Computed properties of MoFeIrGe (F-43m)

This crystal was derived from MoMnIrGe (F-43m) by replacing Mn by Fe.

How was it computed?
Structure relaxed by r2SCAN in our DFT code. Also run on that structure: PBEsol+SOC (VASP). Relaxed separately: PBEsol (our DFT code).

Computing times, on virtual CPUs of a shared AMD EPYC server
Method | k-points | One run
r2SCAN (our DFT code) | 11×11×11 | 54 s on 1 CPU
PBEsol (our DFT code) | 11×11×11 | 36 s on 1 CPU
PBEsol+SOC (VASP) | 11×11×11 | not given
rSCAN (GPAW) | 11×11×11 | not given
OFR2 (VASP) | 11×11×11 | not given
One run is the wall time to compute the 4-atom cell from scratch, at fixed geometry with those k-points, plus any analysis of its bands, orbitals and charges, which differs between methods.

r2SCAN tends to overstate a metal's moments. Bulk MoFeIrGe was computed with parallel spins. At its relaxed geometry under PBEsol, the lower of two antiparallel starts ends about 30 meV per magnetic atom lower, so the moment, gap and stability given are not the ground state's. That test may not hold for r2SCAN, which finds much larger moments.

What does the calculation predict?
Property | r2SCAN | PBEsol | PBEsol+SOC
Formation energy (eV/atom) | −0.073 | −0.065 | n/a
Spin moment per atom (μB) | 0.77 | 0.54 | 0.57
Volume per atom (Å³) | 13.88 | 13.47 | n/a
Bulk modulus (GPa) | 237 | 239 | n/a

It has no band gap in r2SCAN, and the states at the Fermi level are mainly Mo d and Ir d. The hybrid HSE06 in our DFT code has no result, as its electronic state failed the program's own checks. The hybrid HISS in our DFT code has no result, as its electronic state failed the program's own checks.

What is known of its stability?
At 0 K, PBEsol finds no imaginary vibration at the zone centre.

Where are the atoms?
data_MoFeIrGe
_symmetry_space_group_name_H-M 'F-43m'
_symmetry_Int_Tables_number 216
_cell_length_a 6.056
_cell_length_b 6.056
_cell_length_c 6.056
_cell_angle_alpha 90
_cell_angle_beta 90
_cell_angle_gamma 90
loop_
_atom_site_label
_atom_site_fract_x
_atom_site_fract_y
_atom_site_fract_z
Fe1 0.25 0.25 0.25
Ge1 0.25 0.25 0.75
Mo1 0 0 0
Ir1 0 0 0.5